Relaxed structures: CaHOF

Biaxial strain was applied to CaHOF in the (0001) plane. Positive strain is tensile. Indices refer to the conventional cell of the ordered crystal (R3m). The atoms and the rest of the lattice relaxed, so that the only stress is the imposed one.

CaHOF (R3m), relaxed in r2SCAN (our DFT code):
{"group": "R3m", "cell": {"a": 3.576, "c": 14.828}, "sites": [["Ca", "3a", 0, 0, 0.9956], ["F", "3a", 0, 0, 0.4025], ["H", "3a", 0, 0, 0.5272], ["O", "3a", 0, 0, 0.5925]]}

CaHOF (R3m), relaxed in PBEsol (our DFT code):
{"group": "R3m", "cell": {"a": 3.56, "c": 14.597}, "sites": [["Ca", "3a", 0, 0, 0.9908], ["F", "3a", 0, 0, 0.5816], ["H", "3a", 0, 0, 0.4611], ["O", "3a", 0, 0, 0.3936]]}

CaHOF (R3m), relaxed in WC (Quantum ESPRESSO):
{"group": "R3m", "cell": {"a": 3.567, "c": 14.589}, "sites": [["Ca", "3a", 0, 0, 0.9908], ["F", "3a", 0, 0, 0.5813], ["H", "3a", 0, 0, 0.4616], ["O", "3a", 0, 0, 0.3934]]}

CaHOF (R3m), relaxed in vdW-DF3-opt2 (Quantum ESPRESSO):
{"group": "R3m", "cell": {"a": 3.565, "c": 14.759}, "sites": [["Ca", "3a", 0, 0, 0.9907], ["F", "3a", 0, 0, 0.582], ["H", "3a", 0, 0, 0.4604], ["O", "3a", 0, 0, 0.394]]}

CaHOF (R3m), relaxed in r2SCAN+D4 (our DFT code):
{"group": "R3m", "cell": {"a": 3.568, "c": 14.757}, "sites": [["Ca", "3a", 0, 0, 0.9957], ["F", "3a", 0, 0, 0.4029], ["H", "3a", 0, 0, 0.5268], ["O", "3a", 0, 0, 0.5924]]}

CaHOF (R3m), relaxed in HSE06 (our DFT code):
{"group": "R3m", "cell": {"a": 3.59, "c": 14.927}, "sites": [["Ca", "3a", 0, 0, 0.9911], ["F", "3a", 0, 0, 0.5844], ["H", "3a", 0, 0, 0.4581], ["O", "3a", 0, 0, 0.3934]]}

CaHOF (R3m), relaxed in optB88-vdW (CP2K):
{"group": "R3m", "cell": {"a": 3.602, "c": 14.795}, "sites": [["Ca", "3a", 0, 0, 0.9955], ["F", "3a", 0, 0, 0.4042], ["H", "3a", 0, 0, 0.5258], ["O", "3a", 0, 0, 0.5923]]}

CaHOF (R3m), -0.8% biaxial strain in the (0001) plane, relaxed in r2SCAN (our DFT code):
{"group": "Cm", "cell": {"a": 6.145, "b": 3.548, "c": 5.375, "beta": 112.44}, "sites": [["Ca", "2a", 0.0043, 0, 0.9992], ["F", "2a", 0.0969, 0.5, 0.7774], ["H", "2a", 0.473, 0, 0.4049], ["O", "2a", 0.408, 0, 0.21]]}

CaHOF (R3m), -0.8% biaxial strain in the (0001) plane, relaxed in PBEsol (our DFT code):
{"group": "R3m", "cell": {"a": 3.532, "c": 14.671}, "sites": [["Ca", "3a", 0, 0, 0.9907], ["F", "3a", 0, 0, 0.5811], ["H", "3a", 0, 0, 0.4612], ["O", "3a", 0, 0, 0.3941]]}

CaHOF (R3m), -0.8% biaxial strain in the (0001) plane, relaxed in WC (Quantum ESPRESSO):
{"group": "R3m", "cell": {"a": 3.538, "c": 14.661}, "sites": [["Ca", "3a", 0, 0, 0.9906], ["F", "3a", 0, 0, 0.5808], ["H", "3a", 0, 0, 0.4617], ["O", "3a", 0, 0, 0.3938]]}

CaHOF (R3m), -0.8% biaxial strain in the (0001) plane, relaxed in vdW-DF3-opt2 (Quantum ESPRESSO):
{"group": "Cm", "cell": {"a": 6.126, "b": 3.537, "c": 5.348, "beta": 112.43}, "sites": [["Ca", "2a", 0.4956, 0.5, 0.0006], ["F", "2a", 0.4046, 0, 0.2278], ["H", "2a", 0.0258, 0.5, 0.591], ["O", "2a", 0.0918, 0.5, 0.7891]]}

CaHOF (R3m), -0.8% biaxial strain in the (0001) plane, relaxed in r2SCAN+D4 (our DFT code):
{"group": "Cm", "cell": {"a": 6.131, "b": 3.54, "c": 5.35, "beta": 112.47}, "sites": [["Ca", "2a", 0.0042, 0, 0.9989], ["F", "2a", 0.0965, 0.5, 0.7759], ["H", "2a", 0.4734, 0, 0.4063], ["O", "2a", 0.4081, 0, 0.2104]]}

CaHOF (R3m), -0.8% biaxial strain in the (0001) plane, relaxed in HSE06 (our DFT code):
{"group": "Cm", "cell": {"a": 6.168, "b": 3.561, "c": 5.405, "beta": 112.38}, "sites": [["Ca", "2a", 0.0048, 0, 0.0007], ["F", "2a", 0.0976, 0.5, 0.7794], ["H", "2a", 0.4721, 0, 0.4023], ["O", "2a", 0.4077, 0, 0.2091]]}

CaHOF (R3m), +0.8% biaxial strain in the (0001) plane, relaxed in r2SCAN (our DFT code):
{"group": "R3m", "cell": {"a": 3.605, "c": 14.756}, "sites": [["Ca", "3a", 0, 0, 0.9956], ["F", "3a", 0, 0, 0.402], ["H", "3a", 0, 0, 0.5273], ["O", "3a", 0, 0, 0.593]]}

CaHOF (R3m), +0.8% biaxial strain in the (0001) plane, relaxed in PBEsol (our DFT code):
{"group": "R3m", "cell": {"a": 3.589, "c": 14.525}, "sites": [["Ca", "3a", 0, 0, 0.9953], ["F", "3a", 0, 0, 0.4042], ["H", "3a", 0, 0, 0.5252], ["O", "3a", 0, 0, 0.5931]]}

CaHOF (R3m), +0.8% biaxial strain in the (0001) plane, relaxed in WC (Quantum ESPRESSO):
{"group": "R3m", "cell": {"a": 3.595, "c": 14.517}, "sites": [["Ca", "3a", 0, 0, 0.9954], ["F", "3a", 0, 0, 0.4044], ["H", "3a", 0, 0, 0.5247], ["O", "3a", 0, 0, 0.5933]]}

CaHOF (R3m), +0.8% biaxial strain in the (0001) plane, relaxed in vdW-DF3-opt2 (Quantum ESPRESSO):
{"group": "R3m", "cell": {"a": 3.594, "c": 14.689}, "sites": [["Ca", "3a", 0, 0, 0.9955], ["F", "3a", 0, 0, 0.4037], ["H", "3a", 0, 0, 0.526], ["O", "3a", 0, 0, 0.5927]]}

CaHOF (R3m), +0.8% biaxial strain in the (0001) plane, relaxed in r2SCAN+D4 (our DFT code):
{"group": "R3m", "cell": {"a": 3.597, "c": 14.685}, "sites": [["Ca", "3a", 0, 0, 0.9957], ["F", "3a", 0, 0, 0.4024], ["H", "3a", 0, 0, 0.5269], ["O", "3a", 0, 0, 0.5928]]}

CaHOF (R3m), +0.8% biaxial strain in the (0001) plane, relaxed in HSE06 (our DFT code):
{"group": "R3m", "cell": {"a": 3.619, "c": 14.857}, "sites": [["Ca", "3a", 0, 0, 0.995], ["F", "3a", 0, 0, 0.4014], ["H", "3a", 0, 0, 0.5282], ["O", "3a", 0, 0, 0.5932]]}

CaHOF (R3m), +1.6% biaxial strain in the (0001) plane, relaxed in r2SCAN (our DFT code):
{"group": "Cm", "cell": {"a": 6.293, "b": 3.633, "c": 5.324, "beta": 113.22}, "sites": [["Ca", "2a", 0.0045, 0, 0.9997], ["F", "2a", 0.0984, 0.5, 0.7816], ["H", "2a", 0.4727, 0, 0.4041], ["O", "2a", 0.4067, 0, 0.2061]]}

CaHOF (R3m), +1.6% biaxial strain in the (0001) plane, relaxed in PBEsol (our DFT code):
{"group": "R3m", "cell": {"a": 3.617, "c": 14.453}, "sites": [["Ca", "3a", 0, 0, 0.9952], ["F", "3a", 0, 0, 0.4037], ["H", "3a", 0, 0, 0.5253], ["O", "3a", 0, 0, 0.5935]]}

CaHOF (R3m), +1.6% biaxial strain in the (0001) plane, relaxed in WC (Quantum ESPRESSO):
{"group": "R3m", "cell": {"a": 3.624, "c": 14.445}, "sites": [["Ca", "3a", 0, 0, 0.991], ["F", "3a", 0, 0, 0.5822], ["H", "3a", 0, 0, 0.4614], ["O", "3a", 0, 0, 0.3925]]}

CaHOF (R3m), +1.6% biaxial strain in the (0001) plane, relaxed in vdW-DF3-opt2 (Quantum ESPRESSO):
{"group": "R3m", "cell": {"a": 3.622, "c": 14.619}, "sites": [["Ca", "3a", 0, 0, 0.9954], ["F", "3a", 0, 0, 0.4032], ["H", "3a", 0, 0, 0.5261], ["O", "3a", 0, 0, 0.5931]]}

CaHOF (R3m), +1.6% biaxial strain in the (0001) plane, relaxed in r2SCAN+D4 (our DFT code):
{"group": "R3m", "cell": {"a": 3.625, "c": 14.614}, "sites": [["Ca", "3a", 0, 0, 0.9906], ["F", "3a", 0, 0, 0.5843], ["H", "3a", 0, 0, 0.4592], ["O", "3a", 0, 0, 0.3929]]}

CaHOF (R3m), +1.6% biaxial strain in the (0001) plane, relaxed in HSE06 (our DFT code):
{"group": "R3m", "cell": {"a": 3.647, "c": 14.783}, "sites": [["Ca", "3a", 0, 0, 0.9949], ["F", "3a", 0, 0, 0.401], ["H", "3a", 0, 0, 0.5282], ["O", "3a", 0, 0, 0.5936]]}

CaHOF (R3m), +1.6% biaxial strain in the (0001) plane, other dimensions held, relaxed in r2SCAN (our DFT code):
{"group": "R3m", "cell": {"a": 3.633, "c": 14.829}, "sites": [["Ca", "3a", 0, 0, 0.9954], ["F", "3a", 0, 0, 0.4009], ["H", "3a", 0, 0, 0.5281], ["O", "3a", 0, 0, 0.5935]]}

CaHOF (R3m), +1.6% biaxial strain in the (0001) plane, other dimensions held, relaxed in PBEsol (our DFT code):
{"group": "R3m", "cell": {"a": 3.617, "c": 14.597}, "sites": [["Ca", "3a", 0, 0, 0.9951], ["F", "3a", 0, 0, 0.4032], ["H", "3a", 0, 0, 0.526], ["O", "3a", 0, 0, 0.5935]]}

CaHOF (R3m), +1.6% biaxial strain in the (0001) plane, other dimensions held, relaxed in WC (Quantum ESPRESSO):
{"group": "R3m", "cell": {"a": 3.624, "c": 14.589}, "sites": [["Ca", "3a", 0, 0, 0.9952], ["F", "3a", 0, 0, 0.4034], ["H", "3a", 0, 0, 0.5255], ["O", "3a", 0, 0, 0.5937]]}

CaHOF (R3m), +1.6% biaxial strain in the (0001) plane, other dimensions held, relaxed in vdW-DF3-opt2 (Quantum ESPRESSO):
{"group": "R3m", "cell": {"a": 3.622, "c": 14.758}, "sites": [["Ca", "3a", 0, 0, 0.9953], ["F", "3a", 0, 0, 0.4027], ["H", "3a", 0, 0, 0.5267], ["O", "3a", 0, 0, 0.5931]]}

CaHOF (R3m), +1.6% biaxial strain in the (0001) plane, other dimensions held, relaxed in r2SCAN+D4 (our DFT code):
{"group": "R3m", "cell": {"a": 3.625, "c": 14.758}, "sites": [["Ca", "3a", 0, 0, 0.9955], ["F", "3a", 0, 0, 0.4014], ["H", "3a", 0, 0, 0.5277], ["O", "3a", 0, 0, 0.5933]]}

CaHOF (R3m), +1.6% biaxial strain in the (0001) plane, other dimensions held, relaxed in HSE06 (our DFT code):
{"group": "R3m", "cell": {"a": 3.647, "c": 14.921}, "sites": [["Ca", "3a", 0, 0, 0.9948], ["F", "3a", 0, 0, 0.4003], ["H", "3a", 0, 0, 0.529], ["O", "3a", 0, 0, 0.5937]]}

CaHOF (R3m), +1.6% biaxial strain in the (0001) plane, other dimensions held, relaxed in optB88-vdW (CP2K):
{"group": "R3m", "cell": {"a": 3.66, "c": 14.797}, "sites": [["Ca", "3a", 0, 0, 0.991], ["F", "3a", 0, 0, 0.5834], ["H", "3a", 0, 0, 0.4596], ["O", "3a", 0, 0, 0.3931]]}
